Orthorhombic WMoN2 from first principles

The starting structure is that of MoN (P6_3/mmc), with 1/2 of the Mo replaced by W in one ordered arrangement.

We optimised the atoms and lattice with plane-wave PBE in VASP, keeping the symmetry. For comparison we relaxed it with the machine-learned potential PET-OMat-S.

Computing times, on virtual CPUs of a shared server
Method | k-points | One run
PBE (VASP) | 7×6×12 | 3.9 min on 1 CPU
PET-OMat-S | n/a | under 1 s on 1 CPU
One run is the wall time to compute the 8-atom cell from scratch, at fixed geometry with those k-points, plus any analysis of its bands, orbitals and charges, which differs between methods.

A machine-learned potential finds that this structure, once disturbed, distorts and gains at least 10 meV per atom. The density of states is a broadened average over interpolated bands, and can be 20% or more from the value at the Fermi level itself.

data_WMoN2
_symmetry_space_group_name_H-M 'Pnnm'
_symmetry_Int_Tables_number 58
_cell_length_a 4.95
_cell_length_b 5.749
_cell_length_c 2.855
_cell_angle_alpha 90
_cell_angle_beta 90
_cell_angle_gamma 90
loop_
_atom_site_label
_atom_site_fract_x
_atom_site_fract_y
_atom_site_fract_z
N1 0.3332 0.2511 0
Mo1 0 0.5 0
W1 0 0 0

At 0 K, PET-OMat-S finds it unstable, with imaginary vibration at the zone centre (down to 80i cm⁻¹).

Method | Formation energy (eV/atom) | Volume per atom (Å³) | Bulk modulus (GPa) | Density of states at E_F (states/eV per atom)
PBE | −0.312 | 10.16 | n/a | 0.44
PET-OMat-S | −0.381 | 10.11 | 350 | n/a

It has no band gap in PBE, and the states at the Fermi level are mainly Mo d and W d.